Relaxed structures: CuTlSn2P4

In CuTlSn2P4, a fraction x of the Cu atoms was replaced by Ag. Every composition used one cell of 16 atoms with 2 of these sites, and the atoms and the lattice relaxed.

CuTlSn2P4 (C2), relaxed in PBEsol (VASP):
{"group": "C2", "cell": {"a": 8.104, "b": 11.424, "c": 5.73, "beta": 134.97}, "sites": [["Cu", "2a", 0, 0.4999, 0], ["P", "4c", 0.2246, 0.6132, 0.9892], ["P", "4c", 0.236, 0.3867, 0.4607], ["Sn", "2a", 0, 0.0001, 0], ["Sn", "2b", 0, 0.7499, 0.5], ["Tl", "2b", 0, 0.2501, 0.5]]}

AgTlSn2P4 (C2), relaxed in PBEsol (VASP):
{"group": "C2", "cell": {"a": 8.31, "b": 11.549, "c": 5.876, "beta": 134.98}, "sites": [["Ag", "2a", 0, 0.5, 0], ["P", "4c", 0.2382, 0.6186, 0.9881], ["P", "4c", 0.2494, 0.8814, 0.5113], ["Sn", "2a", 0, 0, 0], ["Sn", "2b", 0, 0.7499, 0.5], ["Tl", "2b", 0, 0.2502, 0.5]]}
